Relaxed structures: Pt4S5Te3

In Pt4S5Te3, every Pt atom was replaced by Ti or Zr. Each began in the structure of Pt4S5Te3, and the atoms and the lattice relaxed within its symmetry.

Ti4S5Te3 (Pm), relaxed in rev-vdW-DF2 (VASP):
{"group": "Pm", "cell": {"a": 6.134, "b": 3.416, "c": 12.543, "beta": 91.53}, "sites": [["S", "1a", 0.3579, 0, 0.8813], ["S", "1a", 0.643, 0, 0.6235], ["S", "1b", 0.1536, 0.5, 0.6178], ["S", "1b", 0.1963, 0.5, 0.1073], ["S", "1b", 0.8014, 0.5, 0.4005], ["Te", "1a", 0.2925, 0, 0.3599], ["Te", "1a", 0.7077, 0, 0.1434], ["Te", "1b", 0.8469, 0.5, 0.8488], ["Ti", "1a", 0.0497, 0, 0.9959], ["Ti", "1a", 0.9614, 0, 0.5147], ["Ti", "1b", 0.4853, 0.5, 0.5132], ["Ti", "1b", 0.5045, 0.5, 0.9936]]}

Zr4S5Te3 (Pm), relaxed in r2SCAN+D3(BJ) (VASP):
{"group": "Pm", "cell": {"a": 6.535, "b": 3.786, "c": 12.722, "beta": 92.51}, "sites": [["S", "1a", 0.3511, 0, 0.8863], ["S", "1a", 0.6491, 0, 0.6186], ["S", "1b", 0.1587, 0.5, 0.6169], ["S", "1b", 0.1929, 0.5, 0.1063], ["S", "1b", 0.8055, 0.5, 0.401], ["Te", "1a", 0.2966, 0, 0.3606], ["Te", "1a", 0.7043, 0, 0.1428], ["Te", "1b", 0.8401, 0.5, 0.8519], ["Zr", "1a", 0.0355, 0, 0.998], ["Zr", "1a", 0.9731, 0, 0.5113], ["Zr", "1b", 0.4849, 0.5, 0.5108], ["Zr", "1b", 0.5083, 0.5, 0.9953]]}

Zr4S5Te3 (Pm), relaxed in rev-vdW-DF2 (VASP):
{"group": "Pm", "cell": {"a": 6.491, "b": 3.752, "c": 12.656, "beta": 92.24}, "sites": [["S", "1a", 0.3503, 0, 0.8835], ["S", "1a", 0.6503, 0, 0.6215], ["S", "1b", 0.1588, 0.5, 0.6193], ["S", "1b", 0.1909, 0.5, 0.1095], ["S", "1b", 0.8071, 0.5, 0.398], ["Te", "1a", 0.299, 0, 0.3574], ["Te", "1a", 0.702, 0, 0.146], ["Te", "1b", 0.8397, 0.5, 0.8492], ["Zr", "1a", 0.0345, 0, 0.9983], ["Zr", "1a", 0.9742, 0, 0.511], ["Zr", "1b", 0.4866, 0.5, 0.5113], ["Zr", "1b", 0.5065, 0.5, 0.9952]]}

Zr4S5Te3 (Pm), held on the lattice of Pt4S5Te3, relaxed in r2SCAN+D3(BJ) (VASP) (doubtful):
{"group": "Pm", "cell": {"a": 6.448, "b": 3.74, "c": 10.365, "beta": 91.48}, "sites": [["S", "1a", 0.3507, 0, 0.8592], ["S", "1a", 0.6021, 0, 0.6218], ["S", "1b", 0.1832, 0.5, 0.1181], ["S", "1b", 0.2149, 0.5, 0.6369], ["S", "1b", 0.8583, 0.5, 0.4073], ["Te", "1a", 0.2493, 0, 0.3485], ["Te", "1a", 0.693, 0, 0.162], ["Te", "1b", 0.8423, 0.5, 0.8183], ["Zr", "1a", 0.0321, 0, 0.9928], ["Zr", "1a", 0.9738, 0, 0.5688], ["Zr", "1b", 0.499, 0.5, 0.9888], ["Zr", "1b", 0.5012, 0.5, 0.4775]]}

Zr4S5Te3 (Pm), held on the lattice of Pt4S5Te3, relaxed in rev-vdW-DF2 (VASP) (doubtful: a control may not isolate what it is meant to, or may not be quite as described):
{"group": "Pm", "cell": {"a": 6.517, "b": 3.777, "c": 10.063, "beta": 91.56}, "sites": [["S", "1a", 0.349, 0, 0.8557], ["S", "1a", 0.5949, 0, 0.6162], ["S", "1b", 0.1821, 0.5, 0.1215], ["S", "1b", 0.2238, 0.5, 0.6323], ["S", "1b", 0.872, 0.5, 0.4105], ["Te", "1a", 0.2366, 0, 0.3524], ["Te", "1a", 0.6884, 0, 0.1684], ["Te", "1b", 0.8405, 0.5, 0.8131], ["Zr", "1a", 0.033, 0, 0.9941], ["Zr", "1a", 0.9742, 0, 0.5827], ["Zr", "1b", 0.4932, 0.5, 0.9885], ["Zr", "1b", 0.5123, 0.5, 0.4645]]}
